Relaxed structures: MnGa2Al6

A uniaxial stress strained MnGa2Al6 along [0001]. Positive strain is tensile. Indices refer to the conventional cell of the ordered crystal (P-62m). The atoms and the rest of the lattice relaxed, so that the only stress is the imposed one.

MnGa2Al6 (P-62m), relaxed in PBEsol (GPAW):
{"group": "P-62m", "cell": {"a": 7.135, "c": 3.192}, "sites": [["Al", "3f", 0, 0.3589, 0], ["Al", "3g", 0, 0.7397, 0.5], ["Ga", "2d", "1/3", "2/3", 0.5], ["Mn", "1a", 0, 0, 0]]}

MnGa2Al6 (P-62m), relaxed in r2SCAN+rVV10 (our DFT code):
{"group": "P-62m", "cell": {"a": 7.103, "c": 3.149}, "sites": [["Al", "3f", 0, 0.3599, 0], ["Al", "3g", 0, 0.7381, 0.5], ["Ga", "2d", "1/3", "2/3", 0.5], ["Mn", "1a", 0, 0, 0]]}

MnGa2Al6 (P-62m), relaxed in mBEEF (VASP):
{"group": "P-62m", "cell": {"a": 7.156, "c": 3.126}, "sites": [["Al", "3f", 0, 0.3602, 0], ["Al", "3g", 0, 0.7398, 0.5], ["Ga", "2d", "1/3", "2/3", 0.5], ["Mn", "1a", 0, 0, 0]]}

MnGa2Al6 (P-62m), relaxed in HSE06 (our DFT code):
{"group": "P-62m", "cell": {"a": 7.146, "c": 3.164}, "sites": [["Al", "3f", 0, 0.359, 0], ["Al", "3g", 0, 0.7437, 0.5], ["Ga", "2d", "1/3", "2/3", 0.5], ["Mn", "1a", 0, 0, 0]]}

MnGa2Al6 (P-62m), -2% uniaxial strain along [0001], relaxed in r2SCAN (our DFT code):
{"group": "P-62m", "cell": {"a": 7.142, "c": 3.096}, "sites": [["Al", "3f", 0, 0.3599, 0], ["Al", "3g", 0, 0.7373, 0.5], ["Ga", "2d", "1/3", "2/3", 0.5], ["Mn", "1a", 0, 0, 0]]}

MnGa2Al6 (P-62m), -2% uniaxial strain along [0001], relaxed in PBEsol (GPAW):
{"group": "P-62m", "cell": {"a": 7.166, "c": 3.128}, "sites": [["Al", "3f", 0, 0.3592, 0], ["Al", "3g", 0, 0.7384, 0.5], ["Ga", "2d", "1/3", "2/3", 0.5], ["Mn", "1a", 0, 0, 0]]}

MnGa2Al6 (P-62m), -2% uniaxial strain along [0001], relaxed in r2SCAN+rVV10 (our DFT code):
{"group": "P-62m", "cell": {"a": 7.132, "c": 3.087}, "sites": [["Al", "3f", 0, 0.3603, 0], ["Al", "3g", 0, 0.7368, 0.5], ["Ga", "2d", "1/3", "2/3", 0.5], ["Mn", "1a", 0, 0, 0]]}

MnGa2Al6 (P-62m), -2% uniaxial strain along [0001], relaxed in mBEEF (VASP):
{"group": "P-62m", "cell": {"a": 7.183, "c": 3.064}, "sites": [["Al", "3f", 0, 0.3605, 0], ["Al", "3g", 0, 0.7387, 0.5], ["Ga", "2d", "1/3", "2/3", 0.5], ["Mn", "1a", 0, 0, 0]]}

MnGa2Al6 (P-62m), -2% uniaxial strain along [0001], relaxed in HSE06 (our DFT code):
{"group": "P-62m", "cell": {"a": 7.174, "c": 3.101}, "sites": [["Al", "3f", 0, 0.3598, 0], ["Al", "3g", 0, 0.7427, 0.5], ["Ga", "2d", "1/3", "2/3", 0.5], ["Mn", "1a", 0, 0, 0]]}

MnGa2Al6 (P-62m), -1% uniaxial strain along [0001], relaxed in r2SCAN (our DFT code):
{"group": "P-62m", "cell": {"a": 7.128, "c": 3.128}, "sites": [["Al", "3f", 0, 0.3597, 0], ["Al", "3g", 0, 0.738, 0.5], ["Ga", "2d", "1/3", "2/3", 0.5], ["Mn", "1a", 0, 0, 0]]}

MnGa2Al6 (P-62m), -1% uniaxial strain along [0001], relaxed in PBEsol (GPAW):
{"group": "P-62m", "cell": {"a": 7.15, "c": 3.16}, "sites": [["Al", "3f", 0, 0.3591, 0], ["Al", "3g", 0, 0.7391, 0.5], ["Ga", "2d", "1/3", "2/3", 0.5], ["Mn", "1a", 0, 0, 0]]}

MnGa2Al6 (P-62m), -1% uniaxial strain along [0001], relaxed in r2SCAN+rVV10 (our DFT code):
{"group": "P-62m", "cell": {"a": 7.116, "c": 3.118}, "sites": [["Al", "3f", 0, 0.3601, 0], ["Al", "3g", 0, 0.7375, 0.5], ["Ga", "2d", "1/3", "2/3", 0.5], ["Mn", "1a", 0, 0, 0]]}

MnGa2Al6 (P-62m), -1% uniaxial strain along [0001], relaxed in mBEEF (VASP):
{"group": "P-62m", "cell": {"a": 7.169, "c": 3.095}, "sites": [["Al", "3f", 0, 0.3604, 0], ["Al", "3g", 0, 0.7392, 0.5], ["Ga", "2d", "1/3", "2/3", 0.5], ["Mn", "1a", 0, 0, 0]]}

MnGa2Al6 (P-62m), -1% uniaxial strain along [0001], relaxed in HSE06 (our DFT code):
{"group": "P-62m", "cell": {"a": 7.159, "c": 3.133}, "sites": [["Al", "3f", 0, 0.3595, 0], ["Al", "3g", 0, 0.7432, 0.5], ["Ga", "2d", "1/3", "2/3", 0.5], ["Mn", "1a", 0, 0, 0]]}

MnGa2Al6 (P-62m), +1% uniaxial strain along [0001], relaxed in r2SCAN (our DFT code):
{"group": "P-62m", "cell": {"a": 7.1, "c": 3.191}, "sites": [["Al", "3f", 0, 0.3592, 0], ["Al", "3g", 0, 0.7393, 0.5], ["Ga", "2d", "1/3", "2/3", 0.5], ["Mn", "1a", 0, 0, 0]]}

MnGa2Al6 (P-62m), +1% uniaxial strain along [0001], relaxed in PBEsol (GPAW):
{"group": "P-62m", "cell": {"a": 7.12, "c": 3.224}, "sites": [["Al", "3f", 0, 0.3587, 0], ["Al", "3g", 0, 0.7404, 0.5], ["Ga", "2d", "1/3", "2/3", 0.5], ["Mn", "1a", 0, 0, 0]]}

MnGa2Al6 (P-62m), +1% uniaxial strain along [0001], relaxed in r2SCAN+rVV10 (our DFT code):
{"group": "P-62m", "cell": {"a": 7.088, "c": 3.181}, "sites": [["Al", "3f", 0, 0.3597, 0], ["Al", "3g", 0, 0.7388, 0.5], ["Ga", "2d", "1/3", "2/3", 0.5], ["Mn", "1a", 0, 0, 0]]}

MnGa2Al6 (P-62m), +1% uniaxial strain along [0001], relaxed in mBEEF (VASP):
{"group": "P-62m", "cell": {"a": 7.141, "c": 3.158}, "sites": [["Al", "3f", 0, 0.36, 0], ["Al", "3g", 0, 0.7405, 0.5], ["Ga", "2d", "1/3", "2/3", 0.5], ["Mn", "1a", 0, 0, 0]]}

MnGa2Al6 (P-62m), +1% uniaxial strain along [0001], relaxed in HSE06 (our DFT code):
{"group": "P-62m", "cell": {"a": 7.132, "c": 3.196}, "sites": [["Al", "3f", 0, 0.3586, 0], ["Al", "3g", 0, 0.7442, 0.5], ["Ga", "2d", "1/3", "2/3", 0.5], ["Mn", "1a", 0, 0, 0]]}

MnGa2Al6 (P-62m), +2% uniaxial strain along [0001], relaxed in r2SCAN (our DFT code):
{"group": "P-62m", "cell": {"a": 7.087, "c": 3.223}, "sites": [["Al", "3f", 0, 0.3588, 0], ["Al", "3g", 0, 0.7399, 0.5], ["Ga", "2d", "1/3", "2/3", 0.5], ["Mn", "1a", 0, 0, 0]]}

MnGa2Al6 (P-62m), +2% uniaxial strain along [0001], relaxed in PBEsol (GPAW):
{"group": "P-62m", "cell": {"a": 7.106, "c": 3.256}, "sites": [["Al", "3f", 0, 0.3585, 0], ["Al", "3g", 0, 0.741, 0.5], ["Ga", "2d", "1/3", "2/3", 0.5], ["Mn", "1a", 0, 0, 0]]}

MnGa2Al6 (P-62m), +2% uniaxial strain along [0001], relaxed in r2SCAN+rVV10 (our DFT code):
{"group": "P-62m", "cell": {"a": 7.075, "c": 3.213}, "sites": [["Al", "3f", 0, 0.3594, 0], ["Al", "3g", 0, 0.7394, 0.5], ["Ga", "2d", "1/3", "2/3", 0.5], ["Mn", "1a", 0, 0, 0]]}

MnGa2Al6 (P-62m), +2% uniaxial strain along [0001], relaxed in mBEEF (VASP):
{"group": "P-62m", "cell": {"a": 7.128, "c": 3.189}, "sites": [["Al", "3f", 0, 0.3598, 0], ["Al", "3g", 0, 0.7412, 0.5], ["Ga", "2d", "1/3", "2/3", 0.5], ["Mn", "1a", 0, 0, 0]]}

MnGa2Al6 (P-62m), +2% uniaxial strain along [0001], relaxed in HSE06 (our DFT code):
{"group": "P-62m", "cell": {"a": 7.118, "c": 3.228}, "sites": [["Al", "3f", 0, 0.3582, 0], ["Al", "3g", 0, 0.7446, 0.5], ["Ga", "2d", "1/3", "2/3", 0.5], ["Mn", "1a", 0, 0, 0]]}

MnGa2Al6 (P-62m), +2% uniaxial strain along [0001], other dimensions held, relaxed in r2SCAN (our DFT code):
{"group": "P-62m", "cell": {"a": 7.113, "c": 3.223}, "sites": [["Al", "3f", 0, 0.3584, 0], ["Al", "3g", 0, 0.7402, 0.5], ["Ga", "2d", "1/3", "2/3", 0.5], ["Mn", "1a", 0, 0, 0]]}

MnGa2Al6 (P-62m), +2% uniaxial strain along [0001], other dimensions held, relaxed in PBEsol (GPAW):
{"group": "P-62m", "cell": {"a": 7.134, "c": 3.256}, "sites": [["Al", "3f", 0, 0.3581, 0], ["Al", "3g", 0, 0.7413, 0.5], ["Ga", "2d", "1/3", "2/3", 0.5], ["Mn", "1a", 0, 0, 0]]}

MnGa2Al6 (P-62m), +2% uniaxial strain along [0001], other dimensions held, relaxed in r2SCAN+rVV10 (our DFT code):
{"group": "P-62m", "cell": {"a": 7.102, "c": 3.213}, "sites": [["Al", "3f", 0, 0.3589, 0], ["Al", "3g", 0, 0.7398, 0.5], ["Ga", "2d", "1/3", "2/3", 0.5], ["Mn", "1a", 0, 0, 0]]}

MnGa2Al6 (P-62m), +2% uniaxial strain along [0001], other dimensions held, relaxed in mBEEF (VASP):
{"group": "P-62m", "cell": {"a": 7.155, "c": 3.189}, "sites": [["Al", "3f", 0, 0.3595, 0], ["Al", "3g", 0, 0.7415, 0.5], ["Ga", "2d", "1/3", "2/3", 0.5], ["Mn", "1a", 0, 0, 0]]}

MnGa2Al6 (P-62m), +2% uniaxial strain along [0001], other dimensions held, relaxed in HSE06 (our DFT code):
{"group": "P-62m", "cell": {"a": 7.146, "c": 3.228}, "sites": [["Al", "3f", 0, 0.3578, 0], ["Al", "3g", 0, 0.745, 0.5], ["Ga", "2d", "1/3", "2/3", 0.5], ["Mn", "1a", 0, 0, 0]]}
